Relaxed structures: Sn3SSe3Te2

The amount of As in a sheet of Sn3SSe3Te2 was varied, by putting it in place of one Se atom (site 3 of 3) in cells of 27 and 18 atoms. In each cell the atoms and the in-plane lattice relaxed.

A sheet of Sn3SSe3Te2, relaxed in PBEsol (VASP):
9
Lattice="10.321 0.0534 0 -0.7151 3.7218 0 0 0 16.391" pbc="T T F"
Te 8.847 1.7 6.507
Te 5.149 2.919 6.486
Se 2.158 0.415 6.736
Sn 2.921 2.491 8.29
Sn 0.071 0.014 8.382
Sn 6.658 1.279 8.379
S 0.786 2.081 9.779
Se 4.395 0.844 9.887
Se 7.438 3.359 9.94

As substituting for Se (site 3 of 3) in a sheet of Sn3SSe3Te2, 11.1% As, relaxed in r2SCAN (VASP):
27
Lattice="2.1753 -11.3219 0 8.9357 7.5867 0 0 0 16.391" pbc="T T F"
Te 5.88 -0.842 6.423
Te 5.15 2.961 6.423
Te 6.596 -4.603 6.454
Te 9.636 -2.042 6.501
Te 8.193 5.467 6.501
Te 8.859 1.702 6.601
Se 2.141 0.411 6.703
Se 3.646 -7.141 6.822
Se 2.915 -3.338 6.822
Sn 4.405 -5.024 8.335
Sn 7.423 -2.468 8.324
Sn 3.674 -1.185 8.32
Sn 0.073 0.014 8.338
Sn 2.973 2.462 8.32
Sn 5.98 5.043 8.324
Sn 1.527 -7.552 8.411
Sn 0.795 -3.742 8.411
Sn 6.657 1.279 8.444
S 2.92 -9.244 9.769
S 2.227 -5.442 9.788
S 1.461 -1.654 9.769
Se 5.925 -6.672 9.865
Se 8.917 -4.157 9.85
Se 5.206 -2.93 9.865
Se 8.229 -0.415 9.929
As 4.434 0.852 9.915
Se 7.489 3.435 9.929

As substituting for Se (site 3 of 3) in a sheet of Sn3SSe3Te2, 11.1% As, relaxed in PBEsol (VASP):
27
Lattice="2.0917 -10.887 0 9.0564 7.3844 0 0 0 16.391" pbc="T T F"
Te 5.87 -0.752 6.34
Te 5.174 2.874 6.34
Te 6.55 -4.386 6.381
Te 9.704 -1.854 6.492
Te 8.326 5.319 6.492
Te 8.975 1.724 6.579
Se 2.079 0.399 6.664
Se 3.554 -6.842 6.812
Se 2.857 -3.215 6.812
Sn 4.401 -4.799 8.34
Sn 7.447 -2.314 8.287
Sn 3.681 -1.112 8.269
Sn 3.007 2.397 8.269
Sn 6.059 4.908 8.287
Sn 0.11 0.021 8.426
Sn 6.675 1.282 8.405
Sn 1.503 -7.243 8.522
Sn 0.803 -3.602 8.522
S 2.911 -8.875 9.857
Se 5.949 -6.398 9.852
S 2.249 -5.212 9.898
Se 8.932 -3.928 9.853
Se 5.246 -2.74 9.852
S 1.507 -1.565 9.857
Se 8.23 -0.323 9.925
As 4.452 0.855 9.897
Se 7.524 3.35 9.925

As substituting for Se (site 3 of 3) in a sheet of Sn3SSe3Te2, 16.7% As, relaxed in r2SCAN (VASP):
18
Lattice="10.4307 0.0757 0 -1.4301 7.46 0 0 0 16.391" pbc="T T F"
Te 5.158 2.942 6.385
Te 4.45 6.642 6.377
Te 8.264 5.443 6.499
Te 8.92 1.728 6.563
Se 2.11 0.415 6.719
Se 1.496 4.151 6.854
Sn 3.003 2.46 8.327
Sn 6.012 5.025 8.3
Sn 2.269 6.292 8.318
Sn 0.093 0.018 8.412
Sn 6.678 1.291 8.397
Sn -0.632 3.748 8.451
S 0.759 2.077 9.815
S 0.055 5.816 9.807
As 4.462 0.855 9.904
Se 7.52 3.418 9.899
Se 3.841 4.611 9.864
Se 6.832 7.084 9.88

As substituting for Se (site 3 of 3) in a sheet of Sn3SSe3Te2, 16.7% As, relaxed in PBEsol (VASP):
18
Lattice="10.4338 0.0776 0 -1.4277 7.2496 0 0 0 16.391" pbc="T T F"
Te 5.14 2.859 6.335
Te 4.452 6.461 6.341
Te 8.92 1.668 6.544
Te 8.306 5.288 6.515
Se 2.061 0.392 6.691
Se 1.463 4 6.819
Sn 3.012 2.397 8.288
Sn 6.013 4.892 8.285
Sn 2.257 6.113 8.283
Sn 6.669 1.255 8.383
Sn 0.113 0.014 8.473
Sn -0.618 3.638 8.51
As 4.457 0.846 9.903
S 0.798 2.025 9.869
Se 7.49 3.329 9.913
Se 3.854 4.496 9.856
S 0.114 5.671 9.865
Se 6.834 6.897 9.898
